Relaxed structures: Ti2NbB4

Films of Ti2NbB4 were cut with (010) or (100) faces. Each has the bulk's composition, and bare surfaces. Indices refer to the conventional cell of the ordered crystal (Immm). The in-plane lattice was held at the bulk's, and all atoms relaxed.

The (010) surface of Ti2NbB4 (Immm), 8.1 Å film, relaxed in r2SCAN:
35
Lattice="3.0611 0 0 0 13.8176 0 0 0 19.5174" pbc="T T F"
B 3.061 0.895 6.509
Ti 1.53 4.348 6.477
Ti 1.53 9.469 6.477
B 3.061 12.923 6.509
Nb 3.061 6.909 6.583
B 1.53 1.769 6.65
B 1.53 12.049 6.65
Ti 3.061 2.585 8.082
B 3.061 5.047 8.092
B 1.53 5.989 8.094
B 1.53 7.829 8.094
B 3.061 8.771 8.092
Ti 3.061 11.232 8.082
Nb 1.53 0 8.161
B 3.061 0.932 9.759
B 1.53 1.858 9.759
Ti 1.53 4.359 9.759
Nb 3.061 6.909 9.759
Ti 1.53 9.459 9.759
B 1.53 11.959 9.759
B 3.061 12.885 9.759
Nb 1.53 0 11.357
Ti 3.061 2.585 11.436
B 3.061 5.047 11.426
B 1.53 5.989 11.424
B 1.53 7.829 11.424
B 3.061 8.771 11.426
Ti 3.061 11.232 11.436
B 1.53 1.769 12.867
Nb 3.061 6.909 12.934
B 1.53 12.049 12.867
B 3.061 0.895 13.008
Ti 1.53 4.348 13.041
Ti 1.53 9.469 13.041
B 3.061 12.923 13.008

The (010) surface of Ti2NbB4 (Immm), 8.1 Å film, relaxed in PBEsol:
35
Lattice="3.0507 0 0 0 13.7392 0 0 0 19.5174" pbc="T T F"
B 3.05 0.891 6.542
Ti 1.525 4.317 6.514
Ti 1.525 9.422 6.514
B 3.05 12.848 6.542
Nb 3.05 6.87 6.606
B 1.525 1.766 6.677
B 1.525 11.973 6.677
Ti 3.05 2.578 8.096
B 3.05 5.018 8.108
B 1.525 5.956 8.112
B 1.525 7.783 8.112
B 3.05 8.721 8.108
Ti 3.05 11.162 8.096
Nb 1.525 0 8.171
B 3.05 0.928 9.759
B 1.525 1.854 9.759
Ti 1.525 4.328 9.759
Nb 3.05 6.87 9.759
Ti 1.525 9.411 9.759
B 1.525 11.885 9.759
B 3.05 12.811 9.759
Nb 1.525 0 11.346
Ti 3.05 2.578 11.422
B 3.05 5.018 11.409
B 1.525 5.956 11.406
B 1.525 7.783 11.406
B 3.05 8.721 11.409
Ti 3.05 11.162 11.422
B 1.525 1.766 12.84
B 1.525 11.973 12.84
Nb 3.05 6.87 12.911
B 3.05 0.891 12.975
Ti 1.525 4.317 13.003
Ti 1.525 9.422 13.003
B 3.05 12.848 12.975

The (100) surface of Ti2NbB4 (Immm), 7.6 Å film, relaxed in r2SCAN:
35
Lattice="13.8176 0 0 0 3.2857 0 0 0 19.1033" pbc="T T F"
Ti 4.434 1.642 6.45
Ti 9.384 1.642 6.45
Nb 0 3.285 6.498
B 6.018 3.285 6.529
B 7.8 3.285 6.529
B 1.804 1.642 6.556
B 12.013 1.642 6.556
B 0.904 1.642 8.022
Nb 6.909 1.642 7.971
B 12.913 1.642 8.022
Ti 2.575 3.285 7.979
B 5.042 3.285 8.013
B 8.775 3.285 8.013
Ti 11.243 3.285 7.979
B 1.859 1.642 9.552
Ti 4.349 1.642 9.552
Ti 9.469 1.642 9.552
B 11.959 1.642 9.552
Nb 0 3.285 9.552
B 5.986 3.285 9.552
B 7.832 3.285 9.552
B 0.904 1.642 11.081
Nb 6.909 1.642 11.132
B 12.913 1.642 11.081
Ti 2.575 3.285 11.124
B 5.042 3.285 11.091
B 8.775 3.285 11.091
Ti 11.243 3.285 11.124
B 1.804 1.642 12.547
B 12.013 1.642 12.547
Nb 0 3.285 12.605
B 6.018 3.285 12.574
B 7.8 3.285 12.574
Ti 4.434 1.642 12.654
Ti 9.384 1.642 12.654

The (100) surface of Ti2NbB4 (Immm), 7.6 Å film, relaxed in PBEsol:
35
Lattice="13.7392 0 0 0 3.2598 0 0 0 19.1033" pbc="T T F"
Ti 4.392 1.629 6.463
Ti 9.347 1.629 6.463
Nb 0 3.259 6.513
B 5.986 3.259 6.543
B 7.753 3.259 6.543
B 1.797 1.629 6.568
B 11.942 1.629 6.568
B 0.899 1.629 8.029
Nb 6.87 1.629 7.986
B 12.84 1.629 8.029
Ti 2.566 3.259 7.983
B 5.012 3.259 8.017
B 8.727 3.259 8.017
Ti 11.173 3.259 7.983
B 1.855 1.629 9.552
Ti 4.317 1.629 9.552
Ti 9.422 1.629 9.552
B 11.884 1.629 9.552
Nb 0 3.259 9.552
B 5.951 3.259 9.552
B 7.789 3.259 9.552
B 0.899 1.629 11.074
Nb 6.87 1.629 11.117
B 12.84 1.629 11.074
Ti 2.566 3.259 11.12
B 5.012 3.259 11.087
B 8.727 3.259 11.087
Ti 11.173 3.259 11.12
B 1.797 1.629 12.535
B 11.942 1.629 12.535
Ti 4.392 1.629 12.641
Ti 9.347 1.629 12.641
Nb 0 3.259 12.59
B 5.986 3.259 12.56
B 7.753 3.259 12.56
